Monoclinic MnGaB from first principles

MnGaB was derived from MnAlB (C2/m) by replacing Al by Ga.

How was it computed?
r2SCAN: meta-GGA DFT (our DFT code), gave the structure
PBEsol: plane-wave DFT (our DFT code), relaxed for itself
RPA@r2SCAN: random-phase approximation (VASP), at the r2SCAN geometry

Computing times, on virtual CPUs of a shared AMD EPYC server
Method | k-points | One run
r2SCAN (our DFT code) | 14×14×7 | 72 s on 1 CPU
r2SCAN (GPAW) | 14×14×7 | not given
PBEsol (our DFT code) | 14×14×7 | 53 s on 1 CPU
r2SCAN-L (VASP) | 14×14×7 | not given
r2SCAN+rVV10 (our DFT code) | 14×14×7 | 51 s on 1 CPU
HSE06 (our DFT code) | 13×13×7 | 38 s on 8 CPUs
HSE12s (our DFT code) | 13×13×7 | 54 s on 8 CPUs
RPA@r2SCAN (VASP) | n/a | not given
PBEsol+DMFT (w2dynamics) | 12×12×6 | not given
One run is the wall time to compute the 6-atom cell from scratch, at fixed geometry with those k-points, plus any analysis of its bands, orbitals and charges, which differs between methods. The RPA's time for a cell covers about twenty starts of its program, on the primitive cell and several k-meshes, which count as one run. DMFT's k-points and times are for primitive cells, which can have fewer atoms, and one run covers its bands and all the iterations of its loop.

The properties listed below are for a state with no moment on Mn. The formation energy's elemental references include antiferromagnetic fcc Mn. The RPA's numerical error is about 5 meV per atom in a crystal with a clear gap and 15 in one without, or at times three times that, so it doesn't resolve smaller differences. Its formation energies count from magnetic elements whose own energies can be 0.1 to 0.2 eV per atom off. The density of states is a broadened average over interpolated bands, and can be 20% or more from the value at the Fermi level itself.

Where are the atoms?
The crystal is monoclinic (C2/m). Its primitive cell in POSCAR format:
MnGaB
1.0
-1.4645 -3.734 -0.0182
1.4645 -3.734 -0.0182
0 0.1766 5.6686
B Ga Mn
2 2 2
Direct
0.4251 0.4251 0.1076
0.5749 0.5749 0.8924
0.1405 0.1405 0.6193
0.8595 0.8595 0.3807
0.1479 0.1479 0.1446
0.8521 0.8521 0.8554

What is known of its stability?
At 0 K, PBEsol finds no imaginary vibration at the zone centre.

What does the calculation predict?
Property | r2SCAN | PBEsol | RPA@r2SCAN
Formation energy (eV/atom) | −0.036 | −0.221 | −0.167
Volume per atom (Å³) | 10.33 | 10.23 | n/a
Bulk modulus (GPa) | n/a | 202 | n/a
Density of states within 0.4 eV of E_F (states/eV per atom) | 0.32 | 0.41 | n/a

It has no band gap in r2SCAN, and the states at the Fermi level are mainly Mn d. The hybrid HSE06 in our DFT code disagrees on the formation energy, giving 0.427 eV/atom. The machine-learned potential PET-OMat-S disagrees on the bulk modulus, giving 139 GPa. Dynamical mean-field theory (PBEsol+DMFT in w2dynamics; U = 6 eV and J = 0.76 eV on Mn d) describes the paramagnet at 600 K. Such results depend on U and J. The paramagnet is a Fermi liquid. It has a mass enhancement of 1.4 and no large unscreened d moment.